Relaxed structures: Al2O3

In Al2O3, every Al atom was replaced by Ga or In. Each began in the structure of Al2O3, and the atoms and the lattice relaxed within its symmetry.

Al2O3 (R3m), relaxed in LAK (VASP):
{"group": "R3m", "cell": {"a": 3.01, "c": 17.418}, "sites": [["Al", "3a", 0, 0, 0.0003], ["Al", "3a", 0, 0, 0.5], ["O", "3a", 0, 0, 0.1133], ["O", "3a", 0, 0, 0.3348], ["O", "3a", 0, 0, 0.8889]]}

Al2O3 (R3m), relaxed in TM (VASP):
{"group": "R3m", "cell": {"a": 3.011, "c": 17.328}, "sites": [["Al", "3a", 0, 0, 0.5001], ["Al", "3a", 0, 0, 0.9998], ["O", "3a", 0, 0, 0.111], ["O", "3a", 0, 0, 0.6651], ["O", "3a", 0, 0, 0.8868]]}

Ga2O3 (R3m), relaxed in LAK (VASP):
{"group": "R3m", "cell": {"a": 3.177, "c": 18.059}, "sites": [["Ga", "3a", 0, 0, 0.4995], ["Ga", "3a", 0, 0, 0.9999], ["O", "3a", 0, 0, 0.1141], ["O", "3a", 0, 0, 0.3356], ["O", "3a", 0, 0, 0.8882]]}

In2O3 (R3m), relaxed in r2SCAN (VASP):
{"group": "R3m", "cell": {"a": 3.513, "c": 18.943}, "sites": [["In", "3a", 0, 0, 0.4967], ["In", "3a", 0, 0, 0.999], ["O", "3a", 0, 0, 0.1151], ["O", "3a", 0, 0, 0.3406], ["O", "3a", 0, 0, 0.8858]]}

In2O3 (R3m), relaxed in LAK (VASP):
{"group": "R3m", "cell": {"a": 3.544, "c": 19.126}, "sites": [["In", "3a", 0, 0, 0.497], ["In", "3a", 0, 0, 0.9992], ["O", "3a", 0, 0, 0.1152], ["O", "3a", 0, 0, 0.34], ["O", "3a", 0, 0, 0.8859]]}

In2O3 (R3m), relaxed in TM (VASP):
{"group": "R3m", "cell": {"a": 3.532, "c": 18.875}, "sites": [["In", "3a", 0, 0, 0.0016], ["In", "3a", 0, 0, 0.5046], ["O", "3a", 0, 0, 0.1149], ["O", "3a", 0, 0, 0.6568], ["O", "3a", 0, 0, 0.8848]]}

Ga2O3 (R3m), held on the lattice of Al2O3, relaxed in LAK (VASP):
{"group": "R3m", "cell": {"a": 3.01, "c": 17.418}, "sites": [["Ga", "3a", 0, 0, 0.0009], ["Ga", "3a", 0, 0, 0.5006], ["O", "3a", 0, 0, 0.1129], ["O", "3a", 0, 0, 0.334], ["O", "3a", 0, 0, 0.8889]]}

Ga2O3 (R3m), held on the lattice of Al2O3, relaxed in TM (VASP):
{"group": "R3m", "cell": {"a": 3.011, "c": 17.329}, "sites": [["Ga", "3a", 0, 0, 0.5001], ["Ga", "3a", 0, 0, 0.9999], ["O", "3a", 0, 0, 0.1111], ["O", "3a", 0, 0, 0.6645], ["O", "3a", 0, 0, 0.887]]}
